Relaxed structures: CoNi6Cu5

In CoNi6Cu5, every Co atom was replaced by Ru, Rh or Ir. Each began in the structure of CoNi6Cu5, and the atoms and the lattice relaxed within its symmetry.

CoNi6Cu5 (Immm), spin-polarized, relaxed in PBEsol:
{"group": "Immm", "cell": {"a": 3.508, "b": 6.963, "c": 10.553}, "sites": [["Co", "2a", 0, 0, 0], ["Cu", "2d", 0, 0.5, 0], ["Cu", "4i", 0, 0, 0.3354], ["Cu", "4j", 0, 0.5, 0.3315], ["Ni", "4h", 0, 0.2576, 0.5], ["Ni", "8l", 0, 0.2466, 0.1655]]}

RuNi6Cu5 (Immm), spin-polarized, relaxed in r2SCAN (doubtful):
{"group": "Immm", "cell": {"a": 3.568, "b": 7.019, "c": 10.716}, "sites": [["Cu", "2d", 0, 0.5, 0], ["Cu", "4i", 0, 0, 0.3352], ["Cu", "4j", 0, 0.5, 0.3286], ["Ni", "4h", 0, 0.2514, 0.5], ["Ni", "8l", 0, 0.249, 0.1672], ["Ru", "2a", 0, 0, 0]]}

RhNi6Cu5 (Immm), spin-polarized, relaxed in r2SCAN (doubtful):
{"group": "Immm", "cell": {"a": 3.534, "b": 7.129, "c": 10.64}, "sites": [["Cu", "2d", 0, 0.5, 0], ["Cu", "4i", 0, 0, 0.3345], ["Cu", "4j", 0, 0.5, 0.329], ["Ni", "4h", 0, 0.2484, 0.5], ["Ni", "8l", 0, 0.2504, 0.1674], ["Rh", "2a", 0, 0, 0]]}

IrNi6Cu5 (Immm), spin-polarized, relaxed in r2SCAN (doubtful):
{"group": "Immm", "cell": {"a": 3.563, "b": 7.083, "c": 10.667}, "sites": [["Cu", "2d", 0, 0.5, 0], ["Cu", "4i", 0, 0, 0.3356], ["Cu", "4j", 0, 0.5, 0.3285], ["Ir", "2a", 0, 0, 0], ["Ni", "4h", 0, 0.2503, 0.5], ["Ni", "8l", 0, 0.2495, 0.1673]]}
